Orthorhombic Ag3NbSe2Te2 from first principles

The starting structure is a calculated one, made by putting other elements into a structure from the Materials Project or the Crystallography Open Database and relaxing it with the learned potential PET-OMat.

Method
r2SCAN: meta-GGA DFT (our DFT code), gave the structure
HSE06: hybrid DFT (our DFT code), relaxed for itself
PBEsol: plane-wave DFT (our DFT code), relaxed for itself
SevenNet-0: machine-learned potential, relaxed for itself

Computing times, on virtual CPUs of a shared AMD EPYC server
Method | k-points | One run
r2SCAN (our DFT code) | 4×4×4 | 61 s on 1 CPU
PBEsol (our DFT code) | 4×4×4 | 48 s on 1 CPU
rSCAN (GPAW) | 4×4×4 | not given
DD-r2SCANH (VASP) | 2×2×2 | not given
HSE06 (our DFT code) | 3×3×3 | 55 s on 2 CPUs
SevenNet-0 | n/a | under 1 s on 1 CPU
One run is the wall time to compute the 8-atom cell from scratch, at fixed geometry with those k-points, plus any analysis of its bands, orbitals and charges, which differs between methods. One run of DD-r2SCANH (VASP) leaves out the run for its permittivity. Semilocal runs correct the energies, forces and stresses of HSE06 (our DFT code) for a coarse k-mesh, and a single run's time leaves them out.

Spin-orbit coupling is left out of the properties listed below, though the crystal holds Te. The HSE06 k-mesh is coarse, which can put its gap about 0.05 eV off.

Structure
The crystal is orthorhombic (Cmm2). Its primitive cell in extended XYZ format, in Å:
8
Lattice="4.3378 -4.5906 0 4.3378 4.5906 0 0 0 6.302" pbc="T T T"
Se 4.338 -2.585 4.59
Se 4.338 2.585 4.59
Nb 0 0 3.164
Ag 0 0 0.019
Ag 2.169 2.295 3.131
Ag 2.169 -2.295 3.131
Te 2.226 0 1.608
Te 6.449 0 1.608

Properties
Property | r2SCAN | HSE06 | PBEsol | SevenNet-0
Band gap (eV) | 1.24 | 1.78 | 1.03 | n/a
Formation energy (eV/atom) | −0.409 | −0.460 | −0.295 | −0.345
Volume per atom (Å³) | 31.37 | 32.39 | 29.52 | 32.11
Mean static permittivity | 6.5 | n/a | 7.5 | n/a
Bulk modulus (GPa) | n/a | 19 | 25 | 21
Harmonic-mean hole mass (m_e) | 0.51 | 0.52 | 0.45 | n/a
Long-wavelength refractive index | 2.47 | n/a | 2.67 | n/a

In r2SCAN the gap is indirect. mBJ in the program VASP has no result, as it failed a test of convergence.

Stability
At 0 K, r2SCAN finds no imaginary vibration at the zone centre.